Relaxed structures: PbHgSeTe

In PbHgSeTe, every Hg atom was replaced by Mg, Zn or Cd. Each began in the structure of PbHgSeTe, and the atoms and the lattice relaxed within its symmetry.

PbHgSeTe (R3m), unstable to distortion according to a learned potential, relaxed in PBE (VASP):
{"group": "R3m", "cell": {"a": 4.423, "c": 21.161}, "sites": [["Hg", "3a", 0, 0, 0.7508], ["Pb", "3a", 0, 0, 0.258], ["Se", "3a", 0, 0, 0.0008], ["Te", "3a", 0, 0, 0.4904]]}

PbHgSeTe (R3m), unstable to distortion according to a learned potential, relaxed in AM05 (SIESTA):
{"group": "R3m", "cell": {"a": 4.344, "c": 20.883}, "sites": [["Hg", "3a", 0, 0, 0.746], ["Pb", "3a", 0, 0, 0.2557], ["Se", "3a", 0, 0, 0.0061], ["Te", "3a", 0, 0, 0.4922]]}

PbMgSeTe (R3m), relaxed in AM05 (SIESTA):
{"group": "R3m", "cell": {"a": 4.257, "c": 21.187}, "sites": [["Mg", "3a", 0, 0, 0.7426], ["Pb", "3a", 0, 0, 0.2537], ["Se", "3a", 0, 0, 0.0119], ["Te", "3a", 0, 0, 0.4918]]}

PbZnSeTe (R3m), unstable to distortion according to a learned potential, relaxed in PBE (VASP):
{"group": "R3m", "cell": {"a": 4.29, "c": 22.305}, "sites": [["Pb", "3a", 0, 0, 0.7375], ["Se", "3a", 0, 0, 0.0023], ["Te", "3a", 0, 0, 0.5257], ["Zn", "3a", 0, 0, 0.2345]]}

PbZnSeTe (R3m), unstable to distortion according to a learned potential, relaxed in AM05 (SIESTA):
{"group": "R3m", "cell": {"a": 4.168, "c": 20.754}, "sites": [["Pb", "3a", 0, 0, 0.7446], ["Se", "3a", 0, 0, 0.9873], ["Te", "3a", 0, 0, 0.5138], ["Zn", "3a", 0, 0, 0.2543]]}

PbCdSeTe (R3m), relaxed in AM05 (SIESTA):
{"group": "R3m", "cell": {"a": 4.315, "c": 21.035}, "sites": [["Cd", "3a", 0, 0, 0.7444], ["Pb", "3a", 0, 0, 0.2547], ["Se", "3a", 0, 0, 0.0086], ["Te", "3a", 0, 0, 0.4923]]}

PbCdSeTe (R3m), held on the lattice of PbHgSeTe, relaxed in PBE (VASP):
{"group": "R3m", "cell": {"a": 4.423, "c": 21.161}, "sites": [["Cd", "3a", 0, 0, 0.254], ["Pb", "3a", 0, 0, 0.7441], ["Se", "3a", 0, 0, 0.9935], ["Te", "3a", 0, 0, 0.5084]]}

PbCdSeTe (R3m), held on the lattice of PbHgSeTe, relaxed in AM05 (SIESTA):
{"group": "R3m", "cell": {"a": 4.344, "c": 20.89}, "sites": [["Cd", "3a", 0, 0, 0.7446], ["Pb", "3a", 0, 0, 0.2549], ["Se", "3a", 0, 0, 0.0084], ["Te", "3a", 0, 0, 0.4922]]}
